Relaxed structures: Ga3AlO6

A uniaxial stress strained Ga3AlO6 along [010]. Positive strain is tensile. Indices refer to the conventional cell of the ordered crystal (Cm). The atoms and the rest of the lattice relaxed, so that the only stress is the imposed one.

Ga3AlO6 (Cm), -1.6% uniaxial strain along [010], relaxed in PBE (VASP):
{"group": "Cm", "cell": {"a": 12.406, "b": 2.991, "c": 5.836, "beta": 103.85}, "sites": [["Al", "2a", 0.3411, 0, 0.6842], ["Ga", "2a", 0.0883, 0, 0.793], ["Ga", "2a", 0.159, 0.5, 0.3173], ["Ga", "2a", 0.4063, 0.5, 0.2017], ["O", "2a", 0.1669, 0, 0.107], ["O", "2a", 0.1778, 0, 0.5713], ["O", "2a", 0.3282, 0.5, 0.4448], ["O", "2a", 0.3378, 0.5, 0.8823], ["O", "2a", 0.4968, 0, 0.258], ["O", "2a", 0.4979, 0, 0.7405]]}

Ga3AlO6 (Cm), -0.8% uniaxial strain along [010], relaxed in PBE (VASP):
{"group": "Cm", "cell": {"a": 12.358, "b": 3.015, "c": 5.837, "beta": 103.92}, "sites": [["Al", "2a", 0.3411, 0, 0.6846], ["Ga", "2a", 0.0881, 0, 0.793], ["Ga", "2a", 0.159, 0.5, 0.317], ["Ga", "2a", 0.4064, 0.5, 0.2016], ["O", "2a", 0.1667, 0, 0.1076], ["O", "2a", 0.1778, 0, 0.5712], ["O", "2a", 0.3283, 0.5, 0.4448], ["O", "2a", 0.338, 0.5, 0.8818], ["O", "2a", 0.4964, 0, 0.2577], ["O", "2a", 0.4983, 0, 0.7407]]}

Ga3AlO6 (Cm), +0.8% uniaxial strain along [010], relaxed in PBE (VASP):
{"group": "Cm", "cell": {"a": 12.261, "b": 3.064, "c": 5.84, "beta": 104.06}, "sites": [["Al", "2a", 0.341, 0, 0.6854], ["Ga", "2a", 0.0878, 0, 0.7931], ["Ga", "2a", 0.1592, 0.5, 0.3164], ["Ga", "2a", 0.4068, 0.5, 0.2013], ["O", "2a", 0.1661, 0, 0.1088], ["O", "2a", 0.1777, 0, 0.571], ["O", "2a", 0.3284, 0.5, 0.4447], ["O", "2a", 0.3384, 0.5, 0.8809], ["O", "2a", 0.4956, 0, 0.2572], ["O", "2a", 0.499, 0, 0.7412]]}

Ga3AlO6 (Cm), +1.6% uniaxial strain along [010], relaxed in PBE (VASP):
{"group": "Cm", "cell": {"a": 12.213, "b": 3.088, "c": 5.842, "beta": 104.14}, "sites": [["Al", "2a", 0.341, 0, 0.6858], ["Ga", "2a", 0.0877, 0, 0.7932], ["Ga", "2a", 0.1592, 0.5, 0.316], ["Ga", "2a", 0.407, 0.5, 0.2013], ["O", "2a", 0.1657, 0, 0.1094], ["O", "2a", 0.1777, 0, 0.5709], ["O", "2a", 0.3285, 0.5, 0.4446], ["O", "2a", 0.3387, 0.5, 0.8805], ["O", "2a", 0.4952, 0, 0.257], ["O", "2a", 0.4994, 0, 0.7414]]}

Ga3AlO6 (Cm), +1.6% uniaxial strain along [010], other dimensions held, relaxed in PBE (VASP):
{"group": "Cm", "cell": {"a": 12.309, "b": 3.088, "c": 5.839, "beta": 103.99}, "sites": [["Al", "2a", 0.3411, 0, 0.6858], ["Ga", "2a", 0.0869, 0, 0.7924], ["Ga", "2a", 0.1593, 0.5, 0.3161], ["Ga", "2a", 0.4079, 0.5, 0.202], ["O", "2a", 0.1645, 0, 0.1088], ["O", "2a", 0.1781, 0, 0.5721], ["O", "2a", 0.328, 0.5, 0.4435], ["O", "2a", 0.3396, 0.5, 0.8811], ["O", "2a", 0.4957, 0, 0.2578], ["O", "2a", 0.499, 0, 0.7404]]}
